Relaxed structures: Sc6InN7

In Sc6InN7, every Sc atom was replaced by Al or Ga. Each began in the structure of Sc6InN7, and the atoms and the lattice relaxed within its symmetry.

Ga6InN7 (R-3m), held on the lattice of Sc6InN7, relaxed in PBEsol (VASP):
{"group": "R-3m", "cell": {"a": 3.188, "c": 54.348}, "sites": [["Ga", "6c", 0, 0, 0.07], ["Ga", "6c", 0, 0, 0.2166], ["Ga", "6c", 0, 0, 0.3567], ["In", "3b", 0, 0, 0.5], ["N", "3a", 0, 0, 0], ["N", "6c", 0, 0, 0.1393], ["N", "6c", 0, 0, 0.2867], ["N", "6c", 0, 0, 0.4267]]}
